Y3Te2Se2 (C2/m)

This crystal was derived from Sc3Te2Se2 (C2/m) by replacing Sc by Y.

Method
Our DFT code relaxed the cell in r2SCAN, with our DFT code's soft PAW datasets, plane waves to 500 eV, Gaussian smearing of 0.1 eV. A copy was also relaxed with PBEsol (our DFT code) and the machine-learned potential PET-OMat-S.

Computing times, on virtual CPUs of a shared AMD EPYC server
Method | k-points | One run
r2SCAN (our DFT code) | 10×10×6 | 89 s on 2 CPUs
PBEsol (our DFT code) | 10×10×6 | 91 s on 1 CPU
mBEEF (VASP) | 10×10×6 | not given
r2SCAN+rVV10 (our DFT code) | 10×10×6 | 64 s on 2 CPUs
HSE06 (our DFT code) | 8×8×5 | 60 s on 8 CPUs
PET-OMat-S | n/a | under 1 s on 1 CPU
One run is the wall time to compute the 7-atom cell from scratch, at fixed geometry with those k-points, plus any analysis of its bands, orbitals and charges, which differs between methods.

The density of states is a broadened average over interpolated bands, and can be 20% or more from the value at the Fermi level itself.

Structure
The crystal is monoclinic (C2/m). Its primitive cell in extended XYZ format, in Å:
7
Lattice="6.8659 -2.0746 0.0177 6.8659 2.0746 0.0177 -1.1382 0 7.3126" pbc="T T T"
Y 0 0 0
Y 2.502 0 5.526
Y 10.091 0 1.822
Se 4.988 0 0.804
Se 7.605 0 6.543
Te 1.201 0 2.774
Te 11.393 0 4.574

Properties
Property | Method and value
Formation energy (eV/atom) | r2SCAN gives −1.940, PBEsol gives −1.691, PET-OMat-S gives −1.676
Volume per atom (Å³) | r2SCAN gives 29.77, PBEsol gives 28.28, PET-OMat-S gives 29.76
Bulk modulus (GPa) | r2SCAN gives 48, PBEsol gives 49, PET-OMat-S gives 43
Density of states at E_F (states/eV per atom) | r2SCAN gives 0.28, PBEsol gives 0.27
Shear modulus (GPa) | r2SCAN gives 30, PBEsol gives 30, PET-OMat-S gives 28
Debye temperature from elasticity (K) | r2SCAN gives 250, PBEsol gives 249, PET-OMat-S gives 240
Highest phonon at Γ (cm⁻¹) | PBEsol gives 201, PET-OMat-S gives 187

It has no band gap in r2SCAN, and the states at the Fermi level are mainly Y d. It has none in HSE06 either.

Stability
At 0 K, PBEsol finds no imaginary vibration at the zone centre.